Relaxed structures: InGaO3

Biaxial strain was applied to InGaO3 in the (11-20) plane. Positive strain is tensile. The atoms and the rest of the lattice relaxed, so that the only stress is the imposed one.

InGaO3 (P63/mmc), -1.5% biaxial strain in the (11-20) plane, relaxed in LDA (VASP):
{"group": "Cmcm", "cell": {"a": 3.354, "b": 5.63, "c": 11.77}, "sites": [["Ga", "4c", 0, 0.33, 0.75], ["In", "4a", 0, 0, 0], ["O", "4c", 0, 0.0072, 0.25], ["O", "8f", 0, 0.3356, 0.5868]]}

InGaO3 (P63/mmc), -3% biaxial strain in the (11-20) plane, relaxed in LDA (VASP):
{"group": "Cmcm", "cell": {"a": 3.415, "b": 5.544, "c": 11.59}, "sites": [["Ga", "4c", 0, 0.3258, 0.75], ["In", "4a", 0, 0, 0], ["O", "4c", 0, 0.0159, 0.25], ["O", "8f", 0, 0.3384, 0.5863]]}

InGaO3 (P63/mmc), -4.5% biaxial strain in the (11-20) plane, relaxed in LDA (VASP):
{"group": "Cmcm", "cell": {"a": 3.481, "b": 5.458, "c": 11.411}, "sites": [["Ga", "4c", 0, 0.3207, 0.75], ["In", "4a", 0, 0, 0], ["O", "4c", 0, 0.0258, 0.25], ["O", "8f", 0, 0.3415, 0.5857]]}

InGaO3 (P63/mmc), -4.5% biaxial strain in the (11-20) plane, other dimensions held, relaxed in LDA (VASP):
{"group": "Cmcm", "cell": {"a": 3.3, "b": 5.458, "c": 11.411}, "sites": [["Ga", "4c", 0, 0.3288, 0.75], ["In", "4a", 0, 0, 0], ["O", "4c", 0, 0.0111, 0.25], ["O", "8f", 0, 0.3381, 0.5868]]}
